Trigonal Hf3V2C4N from first principles

Hf3V2C4N was built from Hf3Ti2C4N (R3m; itself made from HfC by substitution) by replacing Ti by V.

Method
We optimised the atoms and lattice with plane-wave r2SCAN, keeping the symmetry. For comparison we relaxed it with the hybrid HSE06 and PBEsol.

Computing times, on virtual CPUs of a shared AMD EPYC server
Method | k-points | One run
r2SCAN | 10×10×10 | 2.7 min on 1 CPU
PBEsol | 10×10×10 | 1.7 min on 1 CPU
r2SCAN+D3(BJ)-ATM+SOC | 10×10×10 | 2.8 min on 2 CPUs
HSE06 | 10×10×10 | 63 s on 16 CPUs
PBEsol+DMFT (w2dynamics) | 12×12×12 | not given
One run is the wall time to compute the 10-atom cell from scratch, at fixed geometry with those k-points, plus any analysis of its bands, orbitals and charges, which differs between methods. DMFT's k-points and times are for primitive cells, which can have fewer atoms, and one run covers its bands and all the iterations of its loop.

The formation energy's elemental references include diamond-cubic C. HSE06 tends to make a metal's bands too wide and its moments too large, so a GGA is often nearer to measurement. The density of states is a broadened average over interpolated bands, and can be 20% or more from the value at the Fermi level itself.

Properties
Method | Formation energy (eV/atom) | Volume per atom (Å³) | Density of states at E_F (states/eV per atom)
r2SCAN | −0.987 | 10.97 | 0.29
HSE06 | −0.901 | 10.86 | 0.21
PBEsol | −0.898 | 10.74 | 0.31

It has no band gap in r2SCAN, and the states at the Fermi level are mainly V d. It has none in HSE06 either. Dynamical mean-field theory (PBEsol+DMFT in w2dynamics; U = 5.8 eV and J = 0.64 eV on V d; a static U of 6 eV on N p) describes the paramagnet at 600 K. Such results depend on U and J, and some true Mott insulators stay metals. The paramagnet is a Fermi liquid. It has a mass enhancement of 1.3 and no large unscreened d moment.

Stability
At 0 K, the machine-learned potential PET-OMAD-S finds no imaginary vibration in a supercell of 40 atoms.

Structure
{"space_group": "R3m (No. 160, hexagonal axes)", "abc_angstrom": [3.167, 3.167, 37.903], "angles": [90, 90, 120], "sites": [["C", "3a", 0, 0, 0.293], ["C", "3a", 0, 0, 0.8989], ["C", "3a", 0, 0, 0.1035], ["C", "3a", 0, 0, 0.6979], ["N", "3a", 0, 0, 0.505], ["V", "3a", 0, 0, 0.5955], ["V", "3a", 0, 0, 0.2065], ["Hf", "3a", 0, 0, 0.9948], ["Hf", "3a", 0, 0, 0.805], ["Hf", "3a", 0, 0, 0.3998]]}